Relaxed structures: Mg3CdIr4Rh4Al4

In Mg3CdIr4Rh4Al4, every Mg atom was replaced by Li, Sc, Zn or In. Each began in the structure of Mg3CdIr4Rh4Al4, and the atoms and the lattice relaxed within its symmetry.

Mg3CdIr4Rh4Al4 (P-43m), relaxed in SOGGA (VASP):
{"group": "P-43m", "cell": {"a": 6.065}, "sites": [["Al", "1b", 0.5, 0.5, 0.5], ["Al", "3d", 0, 0, 0.5], ["Cd", "1a", 0, 0, 0], ["Ir", "4e", 0.2524, 0.2524, 0.2524], ["Mg", "3c", 0, 0.5, 0.5], ["Rh", "4e", 0.2527, 0.2527, 0.7473]]}

Li3CdIr4Rh4Al4 (P-43m), relaxed in PBEsol (Quantum ESPRESSO):
{"group": "P-43m", "cell": {"a": 5.948}, "sites": [["Al", "1b", 0.5, 0.5, 0.5], ["Al", "3d", 0, 0, 0.5], ["Cd", "1a", 0, 0, 0], ["Ir", "4e", 0.2561, 0.2561, 0.2561], ["Li", "3c", 0, 0.5, 0.5], ["Rh", "4e", 0.2567, 0.2567, 0.7433]]}

Li3CdIr4Rh4Al4 (P-43m), relaxed in SOGGA (VASP):
{"group": "P-43m", "cell": {"a": 5.937}, "sites": [["Al", "1b", 0.5, 0.5, 0.5], ["Al", "3d", 0, 0, 0.5], ["Cd", "1a", 0, 0, 0], ["Ir", "4e", 0.2563, 0.2563, 0.2563], ["Li", "3c", 0, 0.5, 0.5], ["Rh", "4e", 0.2568, 0.2568, 0.7432]]}

Sc3CdIr4Rh4Al4 (P-43m), relaxed in PBEsol (Quantum ESPRESSO):
{"group": "P-43m", "cell": {"a": 6.164}, "sites": [["Al", "1b", 0.5, 0.5, 0.5], ["Al", "3d", 0, 0, 0.5], ["Cd", "1a", 0, 0, 0], ["Ir", "4e", 0.2502, 0.2502, 0.2502], ["Rh", "4e", 0.2503, 0.2503, 0.7497], ["Sc", "3c", 0, 0.5, 0.5]]}

Sc3CdIr4Rh4Al4 (P-43m), relaxed in SOGGA (VASP):
{"group": "P-43m", "cell": {"a": 6.155}, "sites": [["Al", "1b", 0.5, 0.5, 0.5], ["Al", "3d", 0, 0, 0.5], ["Cd", "1a", 0, 0, 0], ["Ir", "4e", 0.2501, 0.2501, 0.2501], ["Rh", "4e", 0.2503, 0.2503, 0.7497], ["Sc", "3c", 0, 0.5, 0.5]]}

Zn3CdIr4Rh4Al4 (P-43m), relaxed in PBEsol (Quantum ESPRESSO):
{"group": "P-43m", "cell": {"a": 6.015}, "sites": [["Al", "1b", 0.5, 0.5, 0.5], ["Al", "3d", 0, 0, 0.5], ["Cd", "1a", 0, 0, 0], ["Ir", "4e", 0.2555, 0.2555, 0.2555], ["Rh", "4e", 0.255, 0.255, 0.745], ["Zn", "3c", 0, 0.5, 0.5]]}

Zn3CdIr4Rh4Al4 (P-43m), relaxed in SOGGA (VASP):
{"group": "P-43m", "cell": {"a": 6.005}, "sites": [["Al", "1b", 0.5, 0.5, 0.5], ["Al", "3d", 0, 0, 0.5], ["Cd", "1a", 0, 0, 0], ["Ir", "4e", 0.2556, 0.2556, 0.2556], ["Rh", "4e", 0.255, 0.255, 0.745], ["Zn", "3c", 0, 0.5, 0.5]]}

CdIn3Ir4Rh4Al4 (P-43m), relaxed in PBEsol (Quantum ESPRESSO):
{"group": "P-43m", "cell": {"a": 6.192}, "sites": [["Al", "1b", 0.5, 0.5, 0.5], ["Al", "3d", 0, 0, 0.5], ["Cd", "1a", 0, 0, 0], ["In", "3c", 0, 0.5, 0.5], ["Ir", "4e", 0.2515, 0.2515, 0.2515], ["Rh", "4e", 0.2511, 0.2511, 0.7489]]}

CdIn3Ir4Rh4Al4 (P-43m), relaxed in SOGGA (VASP):
{"group": "P-43m", "cell": {"a": 6.182}, "sites": [["Al", "1b", 0.5, 0.5, 0.5], ["Al", "3d", 0, 0, 0.5], ["Cd", "1a", 0, 0, 0], ["In", "3c", 0, 0.5, 0.5], ["Ir", "4e", 0.2514, 0.2514, 0.2514], ["Rh", "4e", 0.251, 0.251, 0.749]]}

Zn3CdIr4Rh4Al4 (P-43m), held on the lattice of Mg3CdIr4Rh4Al4, relaxed in r2SCAN (VASP):
{"group": "P-43m", "cell": {"a": 6.094}, "sites": [["Al", "1b", 0.5, 0.5, 0.5], ["Al", "3d", 0, 0, 0.5], ["Cd", "1a", 0, 0, 0], ["Ir", "4e", 0.2559, 0.2559, 0.2559], ["Rh", "4e", 0.2552, 0.2552, 0.7448], ["Zn", "3c", 0, 0.5, 0.5]]}

Zn3CdIr4Rh4Al4 (P-43m), held on the lattice of Mg3CdIr4Rh4Al4, relaxed in PBEsol (Quantum ESPRESSO):
{"group": "P-43m", "cell": {"a": 6.074}, "sites": [["Al", "1b", 0.5, 0.5, 0.5], ["Al", "3d", 0, 0, 0.5], ["Cd", "1a", 0, 0, 0], ["Ir", "4e", 0.2557, 0.2557, 0.2557], ["Rh", "4e", 0.2551, 0.2551, 0.7449], ["Zn", "3c", 0, 0.5, 0.5]]}

Zn3CdIr4Rh4Al4 (P-43m), held on the lattice of Mg3CdIr4Rh4Al4, relaxed in SOGGA (VASP):
{"group": "P-43m", "cell": {"a": 6.065}, "sites": [["Al", "1b", 0.5, 0.5, 0.5], ["Al", "3d", 0, 0, 0.5], ["Cd", "1a", 0, 0, 0], ["Ir", "4e", 0.2557, 0.2557, 0.2557], ["Rh", "4e", 0.2552, 0.2552, 0.7448], ["Zn", "3c", 0, 0.5, 0.5]]}
